Crystal record: Nb2ZrTiS4Se4 (C2/m)

This crystal was derived from HfZrS2Se2 (P2/m; itself made from HfSe2 by substitution) by replacing 50% of the Zr by Ti in an ordered pattern, then replacing Hf by Nb.

The geometry is from r2SCAN+D3(BJ) (500 eV cutoff) under symmetry constraints. Values from the hybrid HSE06+D3(BJ) and rVV10 follow a separate relaxation.

Computing times, on virtual CPUs of a shared AMD EPYC server
Method | k-points | One run
r2SCAN+D3(BJ) | 5×5×5 | 1.7 min on 1 CPU
rVV10 | 5×5×5 | 67 s on 1 CPU
r2SCAN+D3(BJ)-ATM | 5×5×5 | 60 s on 1 CPU
HISS | 3×3×3 | 73 s on 2 CPUs
HSE06+D3(BJ) | 5×5×5 | 75 s on 6 CPUs
One run is the wall time to compute the 12-atom cell from scratch, at fixed geometry with those k-points, plus any analysis of its bands, orbitals and charges, which differs between methods.

The formation energy's elemental references include the S8 molecule. HSE06+D3(BJ): In tests on layered crystals, this functional made a layer's own lattice about 1% too small, and put the layers about 3% too close. HSE06+D3(BJ) tends to make a metal's bands too wide and its moments too large, so a GGA is often nearer to measurement. The density of states is a broadened average over interpolated bands, and can be 20% or more from the value at the Fermi level itself.

Monoclinic, C2/m (No. 12), with a = 12.073 Å, b = 6.999 Å, c = 8.500 Å, β = 134.3°
S 4i (0.2097, 0, 0.663), 4i (0.2799, 0, 0.325)
Se 8j (0.4516, 0.259, 0.174)
Ti 2a (0, 0, 0)
Zr 2b (0, 1/2, 0)
Nb 4f (1/4, 1/4, 1/2)

Formation energy (eV/atom): r2SCAN+D3(BJ) gives −1.311, HSE06+D3(BJ) gives −1.274, rVV10 gives −1.143
Volume per atom (Å³): r2SCAN+D3(BJ) gives 21.43, HSE06+D3(BJ) gives 19.76, rVV10 gives 22.06
Density of states within 0.4 eV of E_F (states/eV per atom): r2SCAN+D3(BJ) gives 0.47, HSE06+D3(BJ) gives 0.35, rVV10 gives 0.52
Highest phonon at Γ (cm⁻¹): r2SCAN+D3(BJ) gives 359, rVV10 gives 334

It has no band gap in r2SCAN+D3(BJ). It has none in HSE06+D3(BJ) either.

At 0 K, r2SCAN+D3(BJ) finds no imaginary vibration at the zone centre.